Relaxed structures: LuNbO4

In LuNbO4, one Lu atom in 4 was replaced by Mn or Pt. All runs used one cell of 24 atoms, in which the atoms and the lattice relaxed.

Mn substituting for Lu in LuNbO4 (C2/c), 1 in 4, spin-polarized, relaxed in HSE06:
24
Lattice="-0.1308 -5.4575 -3.7637 -0.1308 5.4575 -3.7637 6.8248 0 0.0597" pbc="T T T"
O 4.139 -0.351 -6.647
Nb 2.33 1.096 -6.564
O 0.522 -0.351 -6.481
O 2.071 -2.272 -5.064
O 2.437 0.356 -4.77
O 5.533 3.128 -4.84
Nb 0.639 -1.112 -4.712
Lu 4.063 -1.392 -4.63
O 6.084 -2.33 -4.465
O 5.733 0.37 -4.547
O 2.721 3.185 -4.301
O 3.843 -3.165 -3.093
O 0.609 2.14 -3.124
O 0.629 -0.459 -2.948
Lu 5.874 -4.013 -2.771
Nb 5.874 1.092 -2.771
Mn 2.461 1.886 -2.8
O 4.294 -0.459 -2.653
O 1.08 -3.165 -2.507
O 4.314 2.14 -2.477
Lu 0.859 -1.392 -0.971
O 6.014 0.37 -0.994
Nb 4.283 -1.112 -0.889
O 2.485 0.356 -0.83

Mn substituting for Lu in LuNbO4 (C2/c), 1 in 4, spin-polarized, relaxed in PBEsol:
24
Lattice="-0.1201 -5.4083 -3.7442 -0.1201 5.4083 -3.7442 6.8118 0 0.0405" pbc="T T T"
O 4.142 -0.338 -6.612
O 0.547 -0.338 -6.462
Nb 2.344 1.085 -6.537
O 2.086 -2.275 -5.04
O 5.544 3.065 -4.818
Nb 0.651 -1.103 -4.683
O 2.444 0.346 -4.729
Lu 4.07 -1.389 -4.625
O 5.737 0.355 -4.556
O 6.076 -2.344 -4.472
O 2.723 3.133 -4.29
O 3.852 -3.111 -3.085
O 0.629 2.146 -3.127
O 0.627 -0.44 -2.914
Lu 5.87 -3.973 -2.773
Nb 5.87 1.102 -2.773
Mn 2.464 1.867 -2.793
O 4.301 -0.44 -2.672
O 1.076 -3.111 -2.501
O 4.3 2.146 -2.459
Lu 0.858 -1.389 -0.961
O 6.003 0.355 -0.989
Nb 4.277 -1.103 -0.903
O 2.484 0.346 -0.857

Mn substituting for Lu in LuNbO4 (C2/c), 1 in 4, spin-polarized, relaxed in r2SCAN:
24
Lattice="-0.1184 -5.4394 -3.7413 -0.1184 5.4394 -3.7413 6.8642 0 0.0356" pbc="T T T"
O 4.184 -0.346 -6.623
Nb 2.367 1.116 -6.534
O 0.55 -0.346 -6.445
O 2.115 -2.273 -5.036
O 5.598 3.092 -4.816
Nb 0.662 -1.135 -4.682
O 2.486 0.372 -4.73
Lu 4.104 -1.387 -4.625
O 6.119 -2.348 -4.475
O 5.769 0.362 -4.546
O 2.737 3.166 -4.291
O 3.891 -3.133 -3.077
O 0.633 2.149 -3.118
O 0.656 -0.45 -2.927
Lu 5.917 -4.006 -2.775
Nb 5.917 1.115 -2.775
Mn 2.485 1.833 -2.793
O 4.315 -0.45 -2.658
O 1.08 -3.133 -2.508
O 4.338 2.149 -2.468
Lu 0.867 -1.387 -0.96
O 6.066 0.362 -1.004
Nb 4.309 -1.135 -0.903
O 2.485 0.372 -0.855

Mn substituting for Lu in LuNbO4 (C2/c), 1 in 4, spin-polarized, relaxed in r2SCAN+rVV10:
24
Lattice="-0.1141 -5.4066 -3.7232 -0.1141 5.4066 -3.7232 6.8561 0 0.0277" pbc="T T T"
O 4.178 -0.337 -6.596
Nb 2.371 1.116 -6.505
O 0.564 -0.337 -6.414
O 2.121 -2.267 -5.011
O 5.6 3.058 -4.786
Nb 0.668 -1.135 -4.656
O 2.489 0.376 -4.699
Lu 4.104 -1.381 -4.613
O 6.113 -2.348 -4.473
O 5.767 0.353 -4.533
O 2.735 3.14 -4.276
O 3.893 -3.1 -3.057
O 0.642 2.142 -3.108
O 0.662 -0.439 -2.909
Lu 5.913 -3.982 -2.768
Nb 5.913 1.12 -2.768
Mn 2.485 1.798 -2.782
O 4.309 -0.439 -2.655
O 1.078 -3.1 -2.507
O 4.329 2.142 -2.456
Lu 0.866 -1.381 -0.951
O 6.06 0.353 -1.003
Nb 4.302 -1.135 -0.908
O 2.482 0.376 -0.865

Mn substituting for Lu in LuNbO4 (C2/c), 1 in 4, spin-polarized, relaxed in HISS:
24
Lattice="-0.1308 -5.4216 -3.7505 -0.1308 5.4216 -3.7505 6.8064 0 0.0603" pbc="T T T"
O 4.109 -0.344 -6.621
O 0.538 -0.344 -6.46
Nb 2.323 1.087 -6.541
O 2.062 -2.26 -5.046
O 5.512 3.102 -4.816
Nb 0.64 -1.101 -4.691
O 2.418 0.356 -4.745
Lu 4.053 -1.391 -4.618
O 6.072 -2.32 -4.455
O 5.731 0.364 -4.533
O 2.716 3.162 -4.285
O 3.829 -3.139 -3.079
O 0.608 2.127 -3.116
O 0.618 -0.456 -2.932
Lu 5.857 -3.981 -2.76
Nb 5.857 1.087 -2.76
Mn 2.454 1.866 -2.79
O 4.291 -0.456 -2.649
O 1.08 -3.139 -2.502
O 4.3 2.127 -2.465
Lu 0.856 -1.391 -0.962
O 5.984 0.364 -0.987
Nb 4.268 -1.101 -0.89
O 2.49 0.356 -0.836

Pt substituting for Lu in LuNbO4 (C2/c), 1 in 4, spin-polarized, relaxed in HSE06:
24
Lattice="-0.1387 -5.4844 -3.7564 -0.1387 5.4844 -3.7564 6.9079 0 0.0725" pbc="T T T"
O 4.145 -0.358 -6.627
O 0.551 -0.358 -6.466
Nb 2.348 1.12 -6.547
O 2.101 -2.235 -5
O 5.587 3.143 -4.833
Nb 0.617 -1.122 -4.696
O 2.478 0.399 -4.728
Lu 4.12 -1.391 -4.615
O 5.793 0.348 -4.551
O 6.155 -2.342 -4.431
O 2.734 3.25 -4.337
O 3.887 -3.195 -3.085
O 0.541 2.139 -3.146
O 0.593 -0.479 -2.939
Lu 5.94 -4.036 -2.754
Nb 5.94 1.059 -2.754
Pt 2.486 1.874 -2.79
O 4.38 -0.479 -2.641
O 1.085 -3.195 -2.495
O 4.432 2.139 -2.435
Lu 0.852 -1.391 -0.966
O 6.088 0.348 -0.956
Nb 4.356 -1.122 -0.884
O 2.495 0.399 -0.852

Pt substituting for Lu in LuNbO4 (C2/c), 1 in 4, spin-polarized, relaxed in PBEsol:
24
Lattice="-0.1287 -5.438 -3.731 -0.1287 5.438 -3.731 6.9076 0 0.0535" pbc="T T T"
O 4.137 -0.34 -6.581
Nb 2.365 1.114 -6.509
O 0.593 -0.34 -6.437
O 2.127 -2.222 -4.967
O 5.607 3.079 -4.805
Nb 0.63 -1.118 -4.66
O 2.496 0.408 -4.659
Lu 4.142 -1.391 -4.602
O 5.807 0.327 -4.558
O 6.159 -2.359 -4.429
O 2.732 3.216 -4.32
O 3.905 -3.143 -3.074
O 0.559 2.136 -3.149
O 0.592 -0.464 -2.899
Lu 5.948 -3.998 -2.751
Nb 5.948 1.061 -2.751
Pt 2.494 1.842 -2.778
O 4.396 -0.464 -2.657
O 1.083 -3.143 -2.482
O 4.429 2.136 -2.407
Lu 0.846 -1.391 -0.954
Nb 4.357 -1.118 -0.897
O 6.089 0.327 -0.945
O 2.491 0.408 -0.897

Pt substituting for Lu in LuNbO4 (C2/c), 1 in 4, spin-polarized, relaxed in r2SCAN:
24
Lattice="-0.129 -5.4689 -3.7444 -0.129 5.4689 -3.7444 6.9429 0 0.0532" pbc="T T T"
O 4.184 -0.357 -6.617
Nb 2.378 1.136 -6.533
O 0.572 -0.357 -6.448
O 2.138 -2.237 -4.971
O 5.641 3.11 -4.829
Nb 0.633 -1.139 -4.679
O 2.52 0.405 -4.707
Lu 4.158 -1.389 -4.616
O 5.823 0.342 -4.559
O 6.186 -2.359 -4.439
O 2.746 3.232 -4.35
O 0.557 2.153 -3.154
O 3.93 -3.171 -3.082
O 0.61 -0.469 -2.925
Lu 5.978 -4.031 -2.762
Nb 5.978 1.075 -2.762
Pt 2.507 1.854 -2.788
O 4.403 -0.469 -2.652
O 1.083 -3.171 -2.494
O 4.457 2.153 -2.423
Lu 0.855 -1.389 -0.961
O 6.134 0.342 -0.964
Nb 4.381 -1.139 -0.898
O 2.493 0.405 -0.87

Pt substituting for Lu in LuNbO4 (C2/c), 1 in 4, spin-polarized, relaxed in r2SCAN+rVV10:
24
Lattice="-0.126 -5.4366 -3.7312 -0.126 5.4366 -3.7312 6.9309 0 0.0478" pbc="T T T"
O 4.173 -0.35 -6.596
Nb 2.379 1.133 -6.512
O 0.584 -0.35 -6.427
O 2.14 -2.233 -4.949
O 5.636 3.078 -4.808
Nb 0.638 -1.135 -4.659
O 2.518 0.403 -4.683
Lu 4.156 -1.384 -4.606
O 5.817 0.335 -4.551
O 6.178 -2.359 -4.437
O 2.743 3.204 -4.343
O 0.562 2.149 -3.152
O 3.929 -3.141 -3.07
O 0.611 -0.46 -2.91
Lu 5.97 -4.006 -2.757
Nb 5.97 1.077 -2.757
Pt 2.505 1.835 -2.78
O 4.398 -0.46 -2.651
O 1.08 -3.141 -2.491
O 4.447 2.149 -2.409
Lu 0.854 -1.384 -0.955
O 6.123 0.335 -0.963
Nb 4.372 -1.135 -0.902
O 2.491 0.403 -0.878

Pt substituting for Lu in LuNbO4 (C2/c), 1 in 4, spin-polarized, relaxed in HISS:
24
Lattice="-0.1393 -5.4503 -3.7477 -0.1393 5.4503 -3.7477 6.882 0 0.0744" pbc="T T T"
O 4.11 -0.353 -6.608
O 0.564 -0.353 -6.453
Nb 2.337 1.107 -6.531
O 2.088 -2.226 -4.989
O 5.555 3.123 -4.819
Nb 0.621 -1.107 -4.682
O 2.452 0.395 -4.711
Lu 4.105 -1.392 -4.605
O 5.784 0.346 -4.54
O 6.14 -2.328 -4.42
O 2.725 3.224 -4.325
O 3.868 -3.172 -3.077
O 0.539 2.128 -3.138
O 0.583 -0.475 -2.926
Pt 2.476 1.858 -2.783
Lu 5.917 -4.003 -2.746
Nb 5.917 1.053 -2.746
O 4.369 -0.475 -2.64
O 1.084 -3.172 -2.489
O 4.413 2.128 -2.427
Lu 0.847 -1.392 -0.961
O 6.05 0.346 -0.951
Nb 4.331 -1.107 -0.884
O 2.501 0.395 -0.854
